Relaxed structures: V2W3C2N3

In V2W3C2N3, one N atom in 12 (next to 6 W) was replaced by B, O or S. All runs used one cell of 40 atoms, in which the atoms and the lattice relaxed.

V2W3C2N3 (P3m1), relaxed in r2SCAN:
{"group": "P3m1", "cell": {"a": 2.85, "c": 13.763}, "sites": [["C", "1a", 0, 0, 0.4066], ["C", "1a", 0, 0, 0.9968], ["N", "1a", 0, 0, 0.2012], ["N", "1a", 0, 0, 0.6021], ["N", "1a", 0, 0, 0.7933], ["V", "1b", "1/3", "2/3", 0.5055], ["V", "1b", "1/3", "2/3", 0.6944], ["W", "1b", "1/3", "2/3", 0.0986], ["W", "1b", "1/3", "2/3", 0.3078], ["W", "1b", "1/3", "2/3", 0.8937]]}

V2W3C2N3 (P3m1), relaxed in PBEsol:
{"group": "P3m1", "cell": {"a": 2.836, "c": 13.703}, "sites": [["C", "1a", 0, 0, 0.4073], ["C", "1a", 0, 0, 0.9966], ["N", "1a", 0, 0, 0.2016], ["N", "1a", 0, 0, 0.6018], ["N", "1a", 0, 0, 0.7923], ["V", "1b", "1/3", "2/3", 0.5059], ["V", "1b", "1/3", "2/3", 0.6946], ["W", "1b", "1/3", "2/3", 0.0988], ["W", "1b", "1/3", "2/3", 0.3077], ["W", "1b", "1/3", "2/3", 0.8933]]}

V2W3C2N3 (P3m1), relaxed in HSE06:
{"group": "P3m1", "cell": {"a": 2.834, "c": 13.684}, "sites": [["C", "1a", 0, 0, 0.4072], ["C", "1a", 0, 0, 0.9967], ["N", "1a", 0, 0, 0.2013], ["N", "1a", 0, 0, 0.6022], ["N", "1a", 0, 0, 0.7929], ["V", "1b", "1/3", "2/3", 0.5055], ["V", "1b", "1/3", "2/3", 0.6942], ["W", "1b", "1/3", "2/3", 0.0988], ["W", "1b", "1/3", "2/3", 0.3079], ["W", "1b", "1/3", "2/3", 0.8933]]}

V2W3C2N3 (P3m1), relaxed in HSE12s:
{"group": "P3m1", "cell": {"a": 2.826, "c": 13.64}, "sites": [["C", "1a", 0, 0, 0.0034], ["C", "1a", 0, 0, 0.5925], ["N", "1a", 0, 0, 0.2073], ["N", "1a", 0, 0, 0.3977], ["N", "1a", 0, 0, 0.7985], ["V", "1b", "1/3", "2/3", 0.306], ["V", "1b", "1/3", "2/3", 0.4945], ["W", "1b", "1/3", "2/3", 0.1069], ["W", "1b", "1/3", "2/3", 0.692], ["W", "1b", "1/3", "2/3", 0.9012]]}

B substituting for N (next to 6 W) in V2W3C2N3 (P3m1), 1 in 12, relaxed in r2SCAN:
{"group": "P3m1", "cell": {"a": 5.709, "c": 13.793}, "sites": [["B", "1a", 0, 0, 0.7984], ["C", "1a", 0, 0, 0.0039], ["C", "1a", 0, 0, 0.5926], ["C", "3d", 0.5011, 0.0021, 0.0048], ["C", "3d", 0.5014, 0.0028, 0.5923], ["N", "1a", 0, 0, 0.207], ["N", "1a", 0, 0, 0.3973], ["N", "3d", 0.0002, 0.5001, 0.2071], ["N", "3d", 0.0002, 0.5001, 0.3972], ["N", "3d", 0.0009, 0.5004, 0.7992], ["V", "1c", "2/3", "1/3", 0.3055], ["V", "1c", "2/3", "1/3", 0.4946], ["V", "3d", 0.1664, 0.3327, 0.4942], ["V", "3d", 0.1667, 0.3334, 0.3056], ["W", "1c", "2/3", "1/3", 0.1065], ["W", "1c", "2/3", "1/3", 0.6915], ["W", "1c", "2/3", "1/3", 0.9015], ["W", "3d", 0.1666, 0.3332, 0.1066], ["W", "3d", 0.167, 0.334, 0.6921], ["W", "3d", 0.1673, 0.3346, 0.9014]]}

B substituting for N (next to 6 W) in V2W3C2N3 (P3m1), 1 in 12, relaxed in PBEsol:
{"group": "P3m1", "cell": {"a": 5.681, "c": 13.734}, "sites": [["B", "1a", 0, 0, 0.7981], ["C", "1a", 0, 0, 0.004], ["C", "1a", 0, 0, 0.5919], ["C", "3d", 0.501, 0.002, 0.005], ["C", "3d", 0.5014, 0.0028, 0.5915], ["N", "1a", 0, 0, 0.208], ["N", "1a", 0, 0, 0.3977], ["N", "3d", 0.0002, 0.5001, 0.2081], ["N", "3d", 0.0002, 0.5001, 0.3976], ["N", "3d", 0.001, 0.5005, 0.7988], ["V", "1c", "2/3", "1/3", 0.3054], ["V", "1c", "2/3", "1/3", 0.494], ["V", "3d", 0.1663, 0.3327, 0.4937], ["V", "3d", 0.1667, 0.3334, 0.3055], ["W", "1c", "2/3", "1/3", 0.107], ["W", "1c", "2/3", "1/3", 0.6916], ["W", "1c", "2/3", "1/3", 0.9012], ["W", "3d", 0.1666, 0.3332, 0.107], ["W", "3d", 0.1672, 0.3345, 0.6918], ["W", "3d", 0.1675, 0.3349, 0.9014]]}

B substituting for N (next to 6 W) in V2W3C2N3 (P3m1), 1 in 12, relaxed in HSE06:
{"group": "P3m1", "cell": {"a": 5.676, "c": 13.722}, "sites": [["B", "1a", 0, 0, 0.7984], ["C", "1a", 0, 0, 0.004], ["C", "1a", 0, 0, 0.592], ["C", "3d", 0.5011, 0.0021, 0.005], ["C", "3d", 0.5013, 0.0026, 0.5916], ["N", "1a", 0, 0, 0.2075], ["N", "1a", 0, 0, 0.3969], ["N", "3d", 0.0001, 0.5001, 0.3969], ["N", "3d", 0.0002, 0.5001, 0.2076], ["N", "3d", 0.001, 0.5005, 0.799], ["V", "1c", "2/3", "1/3", 0.3058], ["V", "1c", "2/3", "1/3", 0.4946], ["V", "3d", 0.1664, 0.3328, 0.4942], ["V", "3d", 0.1667, 0.3335, 0.3058], ["W", "1c", "2/3", "1/3", 0.1069], ["W", "1c", "2/3", "1/3", 0.6914], ["W", "1c", "2/3", "1/3", 0.9013], ["W", "3d", 0.1666, 0.3332, 0.107], ["W", "3d", 0.1671, 0.3342, 0.6918], ["W", "3d", 0.1674, 0.3349, 0.9014]]}

B substituting for N (next to 6 W) in V2W3C2N3 (P3m1), 1 in 12, relaxed in HSE12s:
{"group": "P3m1", "cell": {"a": 5.66, "c": 13.677}, "sites": [["B", "1a", 0, 0, 0.7984], ["C", "1a", 0, 0, 0.0042], ["C", "1a", 0, 0, 0.5918], ["C", "3d", 0.5011, 0.0021, 0.0051], ["C", "3d", 0.5013, 0.0026, 0.5913], ["N", "1a", 0, 0, 0.2077], ["N", "1a", 0, 0, 0.3967], ["N", "3d", 0.0001, 0.5, 0.3967], ["N", "3d", 0.0001, 0.5001, 0.2078], ["N", "3d", 0.0011, 0.5005, 0.7989], ["V", "1c", "2/3", "1/3", 0.306], ["V", "1c", "2/3", "1/3", 0.4946], ["V", "3d", 0.1664, 0.3328, 0.4942], ["V", "3d", 0.1667, 0.3334, 0.306], ["W", "1c", "2/3", "1/3", 0.1071], ["W", "1c", "2/3", "1/3", 0.6913], ["W", "1c", "2/3", "1/3", 0.9013], ["W", "3d", 0.1666, 0.3332, 0.1072], ["W", "3d", 0.1671, 0.3342, 0.6917], ["W", "3d", 0.1675, 0.335, 0.9014]]}

O substituting for N (next to 6 W) in V2W3C2N3 (P3m1), 1 in 12, relaxed in r2SCAN:
{"group": "P3m1", "cell": {"a": 5.7, "c": 13.808}, "sites": [["C", "1a", 0, 0, 0.0032], ["C", "1a", 0, 0, 0.5931], ["C", "3d", 0.0007, 0.5003, 0.0041], ["C", "3d", 0.001, 0.5005, 0.5926], ["N", "1a", 0, 0, 0.2075], ["N", "1a", 0, 0, 0.398], ["N", "3d", 0.0001, 0.5, 0.2072], ["N", "3d", 0.0005, 0.5003, 0.7987], ["N", "3d", 0.5001, 0.0002, 0.3978], ["O", "1a", 0, 0, 0.7967], ["V", "1c", "2/3", "1/3", 0.3057], ["V", "1c", "2/3", "1/3", 0.4939], ["V", "3d", 0.1665, 0.333, 0.4939], ["V", "3d", 0.1667, 0.3334, 0.3056], ["W", "1c", "2/3", "1/3", 0.107], ["W", "1c", "2/3", "1/3", 0.6922], ["W", "1c", "2/3", "1/3", 0.9014], ["W", "3d", 0.1666, 0.3333, 0.1069], ["W", "3d", 0.1681, 0.3363, 0.6903], ["W", "3d", 0.1689, 0.3377, 0.9032]]}

O substituting for N (next to 6 W) in V2W3C2N3 (P3m1), 1 in 12, relaxed in PBEsol:
{"group": "P3m1", "cell": {"a": 5.67, "c": 13.754}, "sites": [["C", "1a", 0, 0, 0.0036], ["C", "1a", 0, 0, 0.5921], ["C", "3d", 0.0008, 0.5004, 0.5918], ["C", "3d", 0.0009, 0.5005, 0.0043], ["N", "1a", 0, 0, 0.2087], ["N", "1a", 0, 0, 0.3983], ["N", "3d", 0, 0.5, 0.2082], ["N", "3d", 0.0006, 0.5003, 0.7985], ["N", "3d", 0.5001, 0.0003, 0.3981], ["O", "1a", 0, 0, 0.7948], ["V", "1c", "2/3", "1/3", 0.3055], ["V", "1c", "2/3", "1/3", 0.4936], ["V", "3d", 0.1665, 0.333, 0.4936], ["V", "3d", 0.1667, 0.3334, 0.3055], ["W", "1c", "2/3", "1/3", 0.1073], ["W", "1c", "2/3", "1/3", 0.6922], ["W", "1c", "2/3", "1/3", 0.9013], ["W", "3d", 0.1666, 0.3332, 0.1074], ["W", "3d", 0.168, 0.336, 0.6904], ["W", "3d", 0.1683, 0.3366, 0.9031]]}

O substituting for N (next to 6 W) in V2W3C2N3 (P3m1), 1 in 12, relaxed in HSE06:
{"group": "P3m1", "cell": {"a": 5.671, "c": 13.715}, "sites": [["C", "1a", 0, 0, 0.0034], ["C", "1a", 0, 0, 0.5926], ["C", "3d", 0.0005, 0.5003, 0.004], ["C", "3d", 0.0011, 0.5005, 0.592], ["N", "1a", 0, 0, 0.2075], ["N", "1a", 0, 0, 0.398], ["N", "3d", 0.0001, 0.5, 0.2073], ["N", "3d", 0.0005, 0.5002, 0.7986], ["N", "3d", 0.5001, 0.0001, 0.3979], ["O", "1a", 0, 0, 0.7977], ["V", "1c", "2/3", "1/3", 0.306], ["V", "1c", "2/3", "1/3", 0.4938], ["V", "3d", 0.1665, 0.3331, 0.494], ["V", "3d", 0.1667, 0.3334, 0.3059], ["W", "1c", "2/3", "1/3", 0.1073], ["W", "1c", "2/3", "1/3", 0.6921], ["W", "1c", "2/3", "1/3", 0.9013], ["W", "3d", 0.1666, 0.3333, 0.1072], ["W", "3d", 0.1682, 0.3365, 0.6904], ["W", "3d", 0.1687, 0.3375, 0.9029]]}

O substituting for N (next to 6 W) in V2W3C2N3 (P3m1), 1 in 12, relaxed in HSE12s:
{"group": "P3m1", "cell": {"a": 5.654, "c": 13.672}, "sites": [["C", "1a", 0, 0, 0.0036], ["C", "1a", 0, 0, 0.5923], ["C", "3d", 0.0007, 0.5003, 0.0041], ["C", "3d", 0.0011, 0.5006, 0.5918], ["N", "1a", 0, 0, 0.2078], ["N", "1a", 0, 0, 0.3978], ["N", "3d", 0.0001, 0.5, 0.2076], ["N", "3d", 0.0004, 0.5002, 0.7985], ["N", "3d", 0.5, 0.0001, 0.3977], ["O", "1a", 0, 0, 0.7974], ["V", "1c", "2/3", "1/3", 0.3062], ["V", "1c", "2/3", "1/3", 0.4938], ["V", "3d", 0.1665, 0.3331, 0.494], ["V", "3d", 0.1667, 0.3334, 0.3061], ["W", "1c", "2/3", "1/3", 0.1075], ["W", "1c", "2/3", "1/3", 0.692], ["W", "1c", "2/3", "1/3", 0.9013], ["W", "3d", 0.1666, 0.3333, 0.1074], ["W", "3d", 0.1682, 0.3364, 0.6903], ["W", "3d", 0.1687, 0.3374, 0.9028]]}

S substituting for N (next to 6 W) in V2W3C2N3 (P3m1), 1 in 12, relaxed in r2SCAN:
{"group": "P3m1", "cell": {"a": 5.742, "c": 13.878}, "sites": [["C", "1a", 0, 0, 0.0057], ["C", "1a", 0, 0, 0.5909], ["C", "3d", 0.5018, 0.0036, 0.0068], ["C", "3d", 0.5022, 0.0045, 0.5902], ["N", "1a", 0, 0, 0.2076], ["N", "1a", 0, 0, 0.397], ["N", "3d", 0.0003, 0.5002, 0.2077], ["N", "3d", 0.0025, 0.5012, 0.7995], ["N", "3d", 0.5, 0, 0.397], ["S", "1a", 0, 0, 0.7968], ["V", "1c", "2/3", "1/3", 0.3055], ["V", "1c", "2/3", "1/3", 0.4928], ["V", "3d", 0.166, 0.3319, 0.4926], ["V", "3d", 0.1667, 0.3334, 0.3054], ["W", "1c", "2/3", "1/3", 0.1084], ["W", "1c", "2/3", "1/3", 0.6912], ["W", "1c", "2/3", "1/3", 0.9025], ["W", "3d", 0.1665, 0.333, 0.108], ["W", "3d", 0.1716, 0.3431, 0.6874], ["W", "3d", 0.1728, 0.3455, 0.906]]}

S substituting for N (next to 6 W) in V2W3C2N3 (P3m1), 1 in 12, relaxed in PBEsol:
{"group": "P3m1", "cell": {"a": 5.712, "c": 13.82}, "sites": [["C", "1a", 0, 0, 0.0059], ["C", "1a", 0, 0, 0.5901], ["C", "3d", 0.5019, 0.0038, 0.007], ["C", "3d", 0.5023, 0.0047, 0.5894], ["N", "1a", 0, 0, 0.2086], ["N", "1a", 0, 0, 0.3973], ["N", "3d", 0.0001, 0.5, 0.3972], ["N", "3d", 0.0004, 0.5002, 0.2087], ["N", "3d", 0.0023, 0.5011, 0.799], ["S", "1a", 0, 0, 0.7966], ["V", "1c", "2/3", "1/3", 0.3053], ["V", "1c", "2/3", "1/3", 0.4923], ["V", "3d", 0.166, 0.3319, 0.4922], ["V", "3d", 0.1667, 0.3335, 0.3053], ["W", "1c", "2/3", "1/3", 0.1089], ["W", "1c", "2/3", "1/3", 0.6913], ["W", "1c", "2/3", "1/3", 0.9022], ["W", "3d", 0.1665, 0.3329, 0.1084], ["W", "3d", 0.1718, 0.3436, 0.6873], ["W", "3d", 0.1727, 0.3454, 0.9059]]}

S substituting for N (next to 6 W) in V2W3C2N3 (P3m1), 1 in 12, relaxed in HSE06:
{"group": "P3m1", "cell": {"a": 5.711, "c": 13.795}, "sites": [["C", "1a", 0, 0, 0.0057], ["C", "1a", 0, 0, 0.5906], ["C", "3d", 0.5019, 0.0038, 0.0068], ["C", "3d", 0.5023, 0.0045, 0.5896], ["N", "1a", 0, 0, 0.208], ["N", "1a", 0, 0, 0.3969], ["N", "3d", 0.0005, 0.5002, 0.208], ["N", "3d", 0.0031, 0.5015, 0.7993], ["N", "3d", 0.5, 0.0001, 0.397], ["S", "1a", 0, 0, 0.7967], ["V", "1c", "2/3", "1/3", 0.3057], ["V", "1c", "2/3", "1/3", 0.4929], ["V", "3d", 0.166, 0.332, 0.4926], ["V", "3d", 0.1667, 0.3334, 0.3057], ["W", "1c", "2/3", "1/3", 0.1088], ["W", "1c", "2/3", "1/3", 0.6911], ["W", "1c", "2/3", "1/3", 0.9022], ["W", "3d", 0.1666, 0.3333, 0.1084], ["W", "3d", 0.1714, 0.3427, 0.6873], ["W", "3d", 0.1728, 0.3455, 0.9058]]}

S substituting for N (next to 6 W) in V2W3C2N3 (P3m1), 1 in 12, relaxed in HSE12s:
{"group": "P3m1", "cell": {"a": 5.695, "c": 13.748}, "sites": [["C", "1a", 0, 0, 0.0058], ["C", "1a", 0, 0, 0.5903], ["C", "3d", 0.5019, 0.0038, 0.007], ["C", "3d", 0.5022, 0.0045, 0.5892], ["N", "1a", 0, 0, 0.2083], ["N", "1a", 0, 0, 0.3967], ["N", "3d", 0.0005, 0.5003, 0.2083], ["N", "3d", 0.0031, 0.5015, 0.7992], ["N", "3d", 0.5, 0.0001, 0.3967], ["S", "1a", 0, 0, 0.7966], ["V", "1c", "2/3", "1/3", 0.306], ["V", "1c", "2/3", "1/3", 0.4928], ["V", "3d", 0.166, 0.332, 0.4925], ["V", "3d", 0.1666, 0.3332, 0.3059], ["W", "1c", "2/3", "1/3", 0.109], ["W", "1c", "2/3", "1/3", 0.691], ["W", "1c", "2/3", "1/3", 0.9023], ["W", "3d", 0.1666, 0.3332, 0.1086], ["W", "3d", 0.1714, 0.3428, 0.6872], ["W", "3d", 0.1727, 0.3455, 0.9058]]}
